Relaxed structures: ZrTi2SnS8

Sheets with different numbers of (100) layers were taken from layered ZrTi2SnS8, stacked as in the bulk. Indices refer to the conventional cell of the ordered crystal (P2). Each sheet stands free in vacuum, and its atoms and in-plane lattice relaxed.

A sheet of ZrTi2SnS8 (P2), 1 layer, relaxed in rev-vdW-DF2 (VASP):
12
Lattice="7.1287 0 0 0 6.1073 0 0 0 15.9437" pbc="T T F"
S 1.706 0.961 6.493
S 3.684 4.015 6.508
S 7.056 4.136 6.54
S 5.429 1.06 6.558
Zr 3.511 0 7.972
Ti 7 0 7.972
Sn 1.792 3.054 7.972
Ti 5.414 3.054 7.972
S 7.056 1.971 9.404
S 3.684 2.092 9.436
S 5.429 5.048 9.386
S 1.706 5.146 9.451

A sheet of ZrTi2SnS8 (P2), 2 layers, relaxed in rev-vdW-DF2 (VASP):
24
Lattice="7.1321 0 0 0 6.1089 0 0 0 21.6882" pbc="T T F"
S 1.697 0.961 6.472
S 3.707 4.029 6.461
S 7.013 4.161 6.508
S 5.446 1.084 6.568
Sn 1.783 3.092 7.858
Zr 3.531 6.085 7.909
Ti 7.018 6.048 7.982
Ti 5.408 2.984 8.054
S 7.1 2 9.377
S 3.656 2.105 9.393
S 5.416 5.071 9.398
S 1.716 5.159 9.422
S 1.716 0.988 12.266
S 5.416 1.076 12.291
S 3.656 4.043 12.295
S 7.1 4.148 12.311
Ti 5.408 3.164 13.634
Ti 7.018 0.099 13.706
Zr 3.531 0.062 13.779
Sn 1.783 3.056 13.83
S 5.446 5.063 15.12
S 7.013 1.987 15.181
S 3.707 2.118 15.227
S 1.697 5.186 15.216
